Crystal record: Sr4Mg4SnGe3 (Pm)

Sr4Mg4SnGe3 was modelled from SrMgSn (Pnma) by replacing 75% of the Sn by Ga in an ordered pattern, then replacing Ga by Ge.

r2SCAN: meta-GGA DFT (VASP), gave the structure
HSE06: hybrid DFT (VASP), at the r2SCAN geometry
PBEsol: plane-wave DFT (VASP), relaxed for itself
PET-OMAD-S: machine-learned potential, relaxed for itself

Computing times, on virtual CPUs of a shared Intel Xeon server
Method | k-points | One run
r2SCAN (VASP) | 4×7×4 | not given
r2SCAN (GPAW) | 4×7×4 | 16 min on 8 CPUs
PBEsol (VASP) | 4×7×4 | not given
HSE06 (VASP) | 4×6×4 | not given
PET-OMAD-S | n/a | under 1 s on 1 CPU
One run is the wall time to compute the 12-atom cell from scratch, at fixed geometry with those k-points, plus any analysis of its bands, orbitals and charges, which differs between methods. HSE06 (VASP) takes its exact exchange from every second k-point along each axis.

Property | r2SCAN | HSE06 | PBEsol | PET-OMAD-S
Band gap (eV) | 0.22 | 0.38 | 0.00 | n/a
Formation energy (eV/atom) | −0.630 | n/a | −0.572 | −0.574
Volume per atom (Å³) | 26.70 | n/a | 26.09 | 26.05
Bulk modulus (GPa) | n/a | n/a | n/a | 39

The r2SCAN gap is so narrow that the bands may be crossed or inverted.

At 0 K, PET-OMAD-S finds no imaginary vibration in a supercell of 24 atoms.

The crystal is monoclinic (Pm). Its primitive cell in POSCAR format:
Sr4Mg4SnGe3
1.0
7.935 0 0.0253
0 4.6718 0
0.0276 0 8.6445
Mg Sr Ge Sn
4 4 3 1
Direct
0.6399 0.25 0.0639
0.3602 0.75 0.9417
0.8506 0.75 0.5618
0.1394 0.25 0.4273
0.5216 0.25 0.6863
0.4901 0.75 0.3106
0.9852 0.75 0.1836
0.0111 0.25 0.8216
0.7804 0.25 0.3893
0.7191 0.75 0.8952
0.2807 0.25 0.1088
0.2218 0.75 0.6099